Relaxed structures: NbMoRuCo

In NbMoRuCo, every Nb atom was replaced by Ti, Ta or W. Each began in the structure of NbMoRuCo, and the atoms and the lattice relaxed within its symmetry.

TiMoRuCo (Pmmm), unstable to distortion according to a learned potential, relaxed in PBE (Quantum ESPRESSO):
{"group": "Pmmm", "cell": {"a": 3.485, "b": 3.999, "c": 4.008}, "sites": [["Co", "1f", 0.5, 0.5, 0], ["Mo", "1g", 0, 0.5, 0.5], ["Ru", "1d", 0.5, 0, 0.5], ["Ti", "1a", 0, 0, 0]]}

TaMoRuCo (Pmmm), relaxed in PBE (Quantum ESPRESSO):
{"group": "Pmmm", "cell": {"a": 3.71, "b": 3.904, "c": 3.995}, "sites": [["Co", "1f", 0.5, 0.5, 0], ["Mo", "1g", 0, 0.5, 0.5], ["Ru", "1d", 0.5, 0, 0.5], ["Ta", "1a", 0, 0, 0]]}

WMoRuCo (Pmmm), relaxed in PBE (Quantum ESPRESSO):
{"group": "Pmmm", "cell": {"a": 3.772, "b": 3.84, "c": 3.858}, "sites": [["Co", "1f", 0.5, 0.5, 0], ["Mo", "1g", 0, 0.5, 0.5], ["Ru", "1d", 0.5, 0, 0.5], ["W", "1a", 0, 0, 0]]}

WMoRuCo (Pmmm), held on the lattice of NbMoRuCo, spin-polarized, relaxed in PBEsol (VASP):
{"group": "Pmmm", "cell": {"a": 3.691, "b": 3.85, "c": 3.929}, "sites": [["Co", "1f", 0.5, 0.5, 0], ["Mo", "1g", 0, 0.5, 0.5], ["Ru", "1d", 0.5, 0, 0.5], ["W", "1a", 0, 0, 0]]}

WMoRuCo (Pmmm), held on the lattice of NbMoRuCo, spin-polarized, relaxed in PBE (Quantum ESPRESSO):
{"group": "Pmmm", "cell": {"a": 3.731, "b": 3.902, "c": 3.963}, "sites": [["Co", "1f", 0.5, 0.5, 0], ["Mo", "1g", 0, 0.5, 0.5], ["Ru", "1d", 0.5, 0, 0.5], ["W", "1a", 0, 0, 0]]}
